Relaxed structures: WMo3S2Se6

In WMo3S2Se6, one Mo atom in 6 (site 1 of 3) was replaced by Cr or Bi. All runs used one cell of 24 atoms, in which the atoms and the lattice relaxed.

WMo3S2Se6 (Cm), relaxed in PBE+D3(BJ):
{"group": "Cm", "cell": {"a": 25.849, "b": 3.245, "c": 5.618, "beta": 102.1}, "sites": [["Mo", "2a", 0.1269, 0, 0.4583], ["Mo", "2a", 0.373, 0.5, 0.5406], ["Mo", "2a", 0.3731, 0, 0.0474], ["S", "2a", 0.1873, 0, 0.8484], ["S", "2a", 0.3128, 0.5, 0.152], ["Se", "2a", 0.0592, 0, 0.7239], ["Se", "2a", 0.0604, 0.5, 0.2249], ["Se", "2a", 0.1937, 0.5, 0.3533], ["Se", "2a", 0.3065, 0, 0.6474], ["Se", "2a", 0.4393, 0, 0.775], ["Se", "2a", 0.4406, 0.5, 0.2754], ["W", "2a", 0.127, 0.5, 0.9535]]}

Cr substituting for Mo (site 1 of 3) in WMo3S2Se6 (Cm), 1 in 6, relaxed in PBE+D3(BJ) (doubtful):
24
Lattice="-1.1862 -3.2334 5.4708 1.1856 -3.2333 -5.4709 11.7555 1.6179 5.3025" pbc="T T T"
Se 2.294 -3.189 -3.351
Mo 3.532 -3.221 -1.161
Se 1.681 -1.616 -0.586
Se 1.723 -4.85 -0.526
Se 7.959 -3.235 -0.298
Se 4.986 -1.617 0.132
Mo 9.412 -1.616 0.988
Cr 2.917 -4.85 1.61
Mo 2.933 -1.616 1.6
Se 1.108 -3.277 2.12
S 7.527 -4.85 2.482
S 7.525 -1.615 2.482
S 4.184 -3.291 2.78
S 4.184 0.058 2.78
Se 10.701 -1.618 3.162
W 8.826 -3.233 3.699
W 8.829 0.001 3.7
Mo 2.346 -3.245 4.309
Se 6.772 -3.229 5.173
Se 3.725 -1.617 5.649
Se 10.073 -3.233 5.892
Se 10.076 0.001 5.895
Mo 8.229 -1.616 6.461
Se 9.516 -1.614 8.635

Bi substituting for Mo (site 1 of 3) in WMo3S2Se6 (Cm), 1 in 6, spin-polarized, relaxed in PBE+D3(BJ):
24
Lattice="-1.2255 -3.3489 5.6694 1.2255 -3.349 -5.6694 11.5997 1.6749 5.3766" pbc="T T T"
Se 2.168 -3.479 -3.42
Mo 3.512 -3.395 -1.279
Se 1.638 -5.024 -0.814
Se 1.741 -1.675 -0.606
Se 7.907 -3.344 -0.361
Se 4.852 -1.675 0.067
Mo 9.314 -1.674 0.955
Bi 2.957 -5.023 1.618
Mo 2.869 -1.675 1.707
Se 0.943 -3.22 2.249
S 7.443 -5.021 2.513
S 7.444 -1.675 2.514
S 4.226 -3.181 2.981
S 4.226 -0.168 2.981
Se 10.544 -1.672 3.186
W 8.702 -3.348 3.749
W 8.697 0.001 3.749
Mo 2.286 -3.304 4.391
Se 6.684 -3.352 5.307
Se 3.846 -1.675 5.564
Se 9.898 -3.348 6
Se 9.897 0 5.997
Mo 8.084 -1.673 6.62
Se 9.317 -1.676 8.851
